Relaxed structures: ScAgGa

One point defect at a time was put into ScAgGa: Sc vacancy; Ag-on-Ga antisite; H interstitial. The perfect cell has 36 atoms. Its lattice was held, and the atoms relaxed.

ScAgGa (P-6m2), relaxed in r2SCAN:
{"group": "P-6m2", "cell": {"a": 4.461, "c": 3.208}, "sites": [["Ag", "1d", "1/3", "2/3", 0.5], ["Ga", "1f", "2/3", "1/3", 0.5], ["Sc", "1a", 0, 0, 0]]}

ScAgGa (P-6m2), relaxed in r2SCAN+SOC:
{"group": "P-6m2", "cell": {"a": 4.457, "c": 3.211}, "sites": [["Ag", "1f", "2/3", "1/3", 0.5], ["Ga", "1d", "1/3", "2/3", 0.5], ["Sc", "1a", 0, 0, 0]]}

A neutral Sc vacancy in ScAgGa (P-6m2), 36-atom cell, relaxed in r2SCAN:
{"group": "P-6m2", "cell": {"a": 8.922, "c": 9.623}, "sites": [["Ag", "1f", "2/3", "1/3", 0.5], ["Ag", "2i", "2/3", "1/3", 0.1815], ["Ag", "3k", 0.1656, 0.3312, 0.5], ["Ag", "6n", 0.1655, 0.3309, 0.1597], ["Ga", "1d", "1/3", "2/3", 0.5], ["Ga", "2h", "1/3", "2/3", 0.1543], ["Ga", "3k", 0.3336, 0.1668, 0.5], ["Ga", "6n", 0.3337, 0.1669, 0.1695], ["Sc", "2g", 0, 0, 0.3244], ["Sc", "3j", 0.5058, 0.0116, 0], ["Sc", "6n", 0.0052, 0.5026, 0.3322]]}

A neutral Sc vacancy in ScAgGa (P-6m2), 36-atom cell, relaxed in PBEsol:
{"group": "P-6m2", "cell": {"a": 8.885, "c": 9.42}, "sites": [["Ag", "1f", "2/3", "1/3", 0.5], ["Ag", "2i", "2/3", "1/3", 0.1784], ["Ag", "3k", 0.1654, 0.3309, 0.5], ["Ag", "6n", 0.1657, 0.3313, 0.1605], ["Ga", "1d", "1/3", "2/3", 0.5], ["Ga", "2h", "1/3", "2/3", 0.158], ["Ga", "3k", 0.3331, 0.1665, 0.5], ["Ga", "6n", 0.3339, 0.167, 0.1666], ["Sc", "2g", 0, 0, 0.3226], ["Sc", "3j", 0.5042, 0.0083, 0], ["Sc", "6n", 0.0044, 0.5022, 0.3326]]}

A neutral Sc vacancy in ScAgGa (P-6m2), 36-atom cell, relaxed in r2SCAN+SOC:
{"group": "P-6m2", "cell": {"a": 8.914, "c": 9.633}, "sites": [["Ag", "1f", "2/3", "1/3", 0.5], ["Ag", "2i", "2/3", "1/3", 0.1825], ["Ag", "3k", 0.1656, 0.3312, 0.5], ["Ag", "6n", 0.1655, 0.331, 0.1596], ["Ga", "1d", "1/3", "2/3", 0.5], ["Ga", "2h", "1/3", "2/3", 0.1541], ["Ga", "3k", 0.3336, 0.1668, 0.5], ["Ga", "6n", 0.3336, 0.1668, 0.1694], ["Sc", "2g", 0, 0, 0.3245], ["Sc", "3j", 0.5061, 0.0122, 0], ["Sc", "6n", 0.0052, 0.5026, 0.3322]]}

A neutral Ag-on-Ga antisite in ScAgGa (P-6m2), 36-atom cell, relaxed in r2SCAN:
{"group": "P-6m2", "cell": {"a": 8.922, "c": 9.623}, "sites": [["Ag", "1a", 0, 0, 0], ["Ag", "1c", "1/3", "2/3", 0], ["Ag", "2h", "1/3", "2/3", 0.3301], ["Ag", "3j", 0.3435, 0.1717, 0], ["Ag", "6n", 0.3319, 0.166, 0.3296], ["Ga", "2g", 0, 0, 0.3547], ["Ga", "3j", 0.0018, 0.5009, 0], ["Ga", "6n", 0.5002, 0.0004, 0.3347], ["Sc", "1f", "2/3", "1/3", 0.5], ["Sc", "2i", "2/3", "1/3", 0.1683], ["Sc", "3k", 0.1681, 0.3361, 0.5], ["Sc", "6n", 0.1663, 0.3326, 0.1656]]}

A neutral Ag-on-Ga antisite in ScAgGa (P-6m2), 36-atom cell, relaxed in PBEsol:
{"group": "P-6m2", "cell": {"a": 8.885, "c": 9.42}, "sites": [["Ag", "1a", 0, 0, 0], ["Ag", "1c", "1/3", "2/3", 0], ["Ag", "2h", "1/3", "2/3", 0.3308], ["Ag", "3j", 0.3437, 0.1718, 0], ["Ag", "6n", 0.3322, 0.1661, 0.3301], ["Ga", "2g", 0, 0, 0.3507], ["Ga", "3j", 0.0022, 0.5011, 0], ["Ga", "6n", 0.5001, 0.0003, 0.3341], ["Sc", "1f", "2/3", "1/3", 0.5], ["Sc", "2i", "2/3", "1/3", 0.1685], ["Sc", "3k", 0.1674, 0.3349, 0.5], ["Sc", "6n", 0.1664, 0.3328, 0.1658]]}

A neutral Ag-on-Ga antisite in ScAgGa (P-6m2), 36-atom cell, relaxed in r2SCAN+SOC:
{"group": "P-6m2", "cell": {"a": 8.914, "c": 9.633}, "sites": [["Ag", "1a", 0, 0, 0], ["Ag", "1c", "1/3", "2/3", 0], ["Ag", "2h", "1/3", "2/3", 0.3299], ["Ag", "3j", 0.3435, 0.1717, 0], ["Ag", "6n", 0.3319, 0.166, 0.3296], ["Ga", "2g", 0, 0, 0.355], ["Ga", "3j", 0.0018, 0.5009, 0], ["Ga", "6n", 0.5002, 0.0004, 0.3348], ["Sc", "1f", "2/3", "1/3", 0.5], ["Sc", "2i", "2/3", "1/3", 0.1683], ["Sc", "3k", 0.1681, 0.3363, 0.5], ["Sc", "6n", 0.1662, 0.3325, 0.1655]]}

A neutral H interstitial in ScAgGa (P-6m2), 36-atom cell, relaxed in r2SCAN:
{"group": "Amm2", "cell": {"a": 9.623, "b": 8.922, "c": 15.453}, "sites": [["Ag", "2b", 0.5, 0, 0.3351], ["Ag", "2b", 0.5, 0, 0.8354], ["Ag", "4c", 0.1575, 0, 0.8333], ["Ag", "4c", 0.1912, 0, 0.338], ["Ag", "4e", 0.5, 0.2496, 0.0845], ["Ag", "8f", 0.1666, 0.2494, 0.0846], ["Ga", "2b", 0.5, 0, 0.1683], ["Ga", "2b", 0.5, 0, 0.668], ["Ga", "4c", 0.1586, 0, 0.6678], ["Ga", "4c", 0.1929, 0, 0.1689], ["Ga", "4e", 0.5, 0.2485, 0.4179], ["Ga", "8f", 0.1629, 0.2487, 0.9177], ["H", "2a", 0, 0, 0.1991], ["Sc", "2a", 0, 0, 0.0033], ["Sc", "2a", 0, 0, 0.4977], ["Sc", "4c", 0.3328, 0, 0.0001], ["Sc", "4c", 0.3335, 0, 0.5046], ["Sc", "4d", 0, 0.2249, 0.2497], ["Sc", "8f", 0.3331, 0.2441, 0.7511]]}

A neutral H interstitial in ScAgGa (P-6m2), 36-atom cell, relaxed in PBEsol:
{"group": "Amm2", "cell": {"a": 9.42, "b": 8.885, "c": 15.39}, "sites": [["Ag", "2b", 0.5, 0, 0.3349], ["Ag", "2b", 0.5, 0, 0.8352], ["Ag", "4c", 0.1574, 0, 0.8334], ["Ag", "4c", 0.189, 0, 0.3376], ["Ag", "4e", 0.5, 0.2495, 0.0846], ["Ag", "8f", 0.1671, 0.2494, 0.0845], ["Ga", "2b", 0.5, 0, 0.1683], ["Ga", "2b", 0.5, 0, 0.6679], ["Ga", "4c", 0.159, 0, 0.6678], ["Ga", "4c", 0.1938, 0, 0.1684], ["Ga", "4e", 0.5, 0.2485, 0.4179], ["Ga", "8f", 0.1639, 0.2487, 0.9177], ["H", "2a", 0, 0, 0.2022], ["Sc", "2a", 0, 0, 0.0035], ["Sc", "2a", 0, 0, 0.4978], ["Sc", "4c", 0.3329, 0, 0.9994], ["Sc", "4c", 0.3335, 0, 0.5042], ["Sc", "4d", 0, 0.2262, 0.2496], ["Sc", "8f", 0.333, 0.2435, 0.7514]]}

A neutral H interstitial in ScAgGa (P-6m2), 36-atom cell, relaxed in r2SCAN+SOC:
{"group": "Amm2", "cell": {"a": 9.633, "b": 8.914, "c": 15.44}, "sites": [["Ag", "2b", 0.5, 0, 0.3351], ["Ag", "2b", 0.5, 0, 0.8354], ["Ag", "4c", 0.1575, 0, 0.8334], ["Ag", "4c", 0.1917, 0, 0.3379], ["Ag", "4e", 0.5, 0.2496, 0.0845], ["Ag", "8f", 0.1665, 0.2494, 0.0846], ["Ga", "2b", 0.5, 0, 0.1684], ["Ga", "2b", 0.5, 0, 0.6681], ["Ga", "4c", 0.1585, 0, 0.6678], ["Ga", "4c", 0.1928, 0, 0.1689], ["Ga", "4e", 0.5, 0.2484, 0.4178], ["Ga", "8f", 0.1627, 0.2487, 0.9177], ["H", "2a", 0, 0, 0.1987], ["Sc", "2a", 0, 0, 0.0034], ["Sc", "2a", 0, 0, 0.4976], ["Sc", "4c", 0.3328, 0, 0.0002], ["Sc", "4c", 0.3335, 0, 0.5047], ["Sc", "4d", 0, 0.2247, 0.2498], ["Sc", "8f", 0.3331, 0.2442, 0.7511]]}
